Relaxed structures: Mg6WTeO12

In Mg6WTeO12, every Te atom was replaced by S or Se. Each began in the structure of Mg6WTeO12, and the atoms and the lattice relaxed within its symmetry.

Mg6WTeO12 (R-3), relaxed in PBEsol (VASP):
{"group": "R-3", "cell": {"a": 8.576, "c": 10.346}, "sites": [["Mg", "18f", 0.0417, 0.7741, 0.7115], ["O", "18f", 0.0228, 0.8371, 0.3828], ["O", "18f", 0.0249, 0.8251, 0.899], ["Te", "3b", 0, 0, 0.5], ["W", "3a", 0, 0, 0]]}

Mg6WSO12 (R-3), relaxed in r2SCAN (VASP):
{"group": "R-3", "cell": {"a": 8.423, "c": 9.847}, "sites": [["Mg", "18f", 0.0377, 0.773, 0.7015], ["O", "18f", 0.024, 0.8204, 0.8969], ["O", "18f", 0.0257, 0.853, 0.3972], ["S", "3b", 0, 0, 0.5], ["W", "3a", 0, 0, 0]]}

Mg6WSeO12 (R-3), relaxed in r2SCAN (VASP):
{"group": "R-3", "cell": {"a": 8.491, "c": 10.053}, "sites": [["Mg", "18f", 0.0396, 0.7738, 0.7059], ["O", "18f", 0.0242, 0.8221, 0.898], ["O", "18f", 0.0256, 0.8456, 0.3899], ["Se", "3b", 0, 0, 0.5], ["W", "3a", 0, 0, 0]]}
